BaCdIrZn6 (P3m1)

This crystal was built from Ca2IrZn6 (P-3m1) by replacing 50% of the Ca by Ba in an ordered pattern, then replacing Ca by Cd.

How was it computed?
PBEsol: plane-wave DFT, gave the structure
HSE06: hybrid DFT, relaxed for itself
PET-OMat-S: machine-learned potential, relaxed for itself
r2SCAN: meta-GGA DFT, relaxed for itself

Computing times, on virtual CPUs of a shared AMD EPYC server
Method | k-points | One run
PBEsol | 6×6×5 | 33 s on 1 CPU
r2SCAN | 6×6×5 | 42 s on 1 CPU
HISS | 6×6×5 | 58 s on 6 CPUs
HSE06 | 6×6×5 | 54 s on 6 CPUs
PET-OMat-S | n/a | under 1 s on 1 CPU
One run is the wall time to compute the 9-atom cell from scratch, at fixed geometry with those k-points, plus any analysis of its bands, orbitals and charges, which differs between methods.

HSE06 tends to make a metal's bands too wide and its moments too large, so a GGA is often nearer to measurement. The density of states is a broadened average over interpolated bands, and can be 20% or more from the value at the Fermi level itself.

What does the calculation predict?
Property | PBEsol | HSE06 | PET-OMat-S | r2SCAN
Formation energy (eV/atom) | −0.023 | −0.048 | −0.041 | −0.038
Volume per atom (Å³) | 18.12 | 19.37 | 19.51 | 18.69
Bulk modulus (GPa) | n/a | n/a | 55 | 64
Density of states at E_F (states/eV per atom) | 0.44 | 0.37 | n/a | 0.41
Highest phonon at Γ (cm⁻¹) | n/a | n/a | 176 | 179

It has no band gap in PBEsol. It has none in HISS or HSE06 either.

What is known of its stability?
At 0 K, r2SCAN finds no imaginary vibration at the zone centre.

Where are the atoms?
data_BaCdIrZn6
_symmetry_space_group_name_H-M 'P3m1'
_symmetry_Int_Tables_number 156
_cell_length_a 5.477
_cell_length_b 5.477
_cell_length_c 6.279
_cell_angle_alpha 90
_cell_angle_beta 90
_cell_angle_gamma 120
loop_
_atom_site_label
_atom_site_fract_x
_atom_site_fract_y
_atom_site_fract_z
Ba1 0.3333 0.6667 0.1099
Cd1 0.6667 0.3333 0.9011
Zn1 0.1697 0.3393 0.6643
Zn2 0.335 0.1675 0.3353
Ir1 0 0 0.9901